Computed properties of Cu2SnAg (P-6m2)

This crystal was built from Cu2SnBi (P-6m2; itself made from SnCu by substitution) by replacing Bi by Ag.

PBE: plane-wave DFT (VASP), gave the structure
PET-OMat-S: machine-learned potential, relaxed for itself

Computing times, on virtual CPUs of a shared server
Method | k-points | One run
PBE (VASP) | 10×10×7 | not given
r2SCAN (GPAW) | 10×10×7 | 1.9 min on 4 CPUs
PET-OMat-S | n/a | under 1 s on 1 CPU
One run is the wall time to compute the 4-atom cell from scratch, at fixed geometry with those k-points, plus any analysis of its bands, orbitals and charges, which differs between methods.

The plasma energy is the unscreened one, from the bands' slopes on the Fermi surface, which was sampled on a fine grid of its own, and not on the k-mesh. It is not the plasmon's energy, which is shifted by transitions between bands. Among metals that have been measured, Drude fits to optical data mostly come within 10% of such values for simple and noble metals. They are up to about 40% lower for transition metals and their compounds, and lower still for strongly correlated ones. The mean over directions is a root mean square. The product ρλ of resistivity and mean free path follows from the Fermi surface alone, which was sampled on a fine grid of its own, and not on the k-mesh. It assumes one mean free path λ for all electrons, and gives neither ρ nor λ by itself. The smaller it is, the less resistivity a thin film's or wire's surfaces add. As a guide to real films it is rough: among metals that have been measured, fits to resistivity against thickness match it for some, and are larger for most, at times tenfold. The mean over directions is a harmonic one.

The crystal is hexagonal (P-6m2). Its primitive cell in POSCAR format:
Cu2SnAg
1.0
4.1679 0 0
-2.0839 3.6095 0
0 0 4.9023
Cu Sn Ag
2 1 1
Direct
0.3333 0.6667 0.249
0.3333 0.6667 0.751
0 0 0.5
0.6667 0.3333 0

At 0 K, PBE finds no imaginary vibration at the zone centre. In PBE it is unstable against its elements.

Property | Method and value
Formation energy (eV/atom) | PBE gives 0.171, PET-OMat-S gives 0.160
Volume per atom (Å³) | PBE gives 18.44, PET-OMat-S gives 18.28
Drude plasma energy (mean over directions), in eV | PBE gives 7.82
Resistivity times mean free path, ρλ (mean over directions), in 10⁻¹⁶ Ω m² | PBE gives 8.23

It has no band gap in PBE.